Relaxed structures: MnFe2Ni

Films of MnFe2Ni with (110) faces were cut to different thicknesses. Each has the bulk's composition, and bare surfaces. The in-plane lattice was held at the bulk's, and all atoms relaxed.

The (110) surface of MnFe2Ni (P4mm), 3.4 Å film, spin-polarized, relaxed in PBEsol:
8
Lattice="7.02 0 0 0 3.4388 0 0 0 14.7195" pbc="T T F"
Mn 0.076 1.719 6.332
Fe 3.478 1.719 6.413
Ni 1.787 0 6.541
Fe 5.189 0 6.503
Ni 1.787 1.719 8.179
Fe 5.189 1.719 8.216
Fe 3.478 0 8.307
Mn 0.076 0 8.388

The (110) surface of MnFe2Ni (P4mm), 5.2 Å film, spin-polarized, relaxed in PBEsol:
12
Lattice="7.02 0 0 0 3.4388 0 0 0 16.4391" pbc="T T F"
Mn 0.11 1.719 6.186
Fe 5.198 0 6.407
Fe 3.461 1.719 6.416
Ni 1.795 0 6.482
Mn 0.004 0 8.22
Fe 3.467 0 8.22
Ni 1.696 1.719 8.22
Fe 5.296 1.719 8.22
Ni 1.795 0 9.957
Fe 5.198 0 10.032
Fe 3.461 1.719 10.023
Mn 0.11 1.719 10.253

The (110) surface of MnFe2Ni (P4mm), 6.9 Å film, spin-polarized, relaxed in PBEsol (doubtful):
16
Lattice="7.02 0 0 0 3.4388 0 0 0 18.1586" pbc="T T F"
Mn 0.08 1.719 6.311
Ni 1.83 0 6.484
Fe 5.126 0 6.464
Fe 3.506 1.719 6.551
Mn 6.994 0 8.052
Ni 1.712 1.719 8.218
Fe 5.342 1.719 8.237
Fe 3.489 0 8.257
Ni 1.712 0 9.94
Fe 5.342 0 9.921
Fe 3.489 1.719 9.901
Mn 6.994 1.719 10.106
Fe 3.506 0 11.608
Ni 1.83 1.719 11.675
Fe 5.126 1.719 11.694
Mn 0.08 0 11.847
